Relaxed structures: RuCu2Al

In RuCu2Al, every Ru atom was replaced by Co, Mo or Ir. Each began in the structure of RuCu2Al, and the atoms and the lattice relaxed within its symmetry.

CoCu2Al (P4/mmm), held on the lattice of RuCu2Al, spin-polarized, relaxed in PBE (VASP):
{"group": "P4/mmm", "cell": {"a": 3.059, "c": 5.568}, "sites": [["Al", "1a", 0, 0, 0], ["Co", "1b", 0, 0, 0.5], ["Cu", "2h", 0.5, 0.5, 0.2585]]}
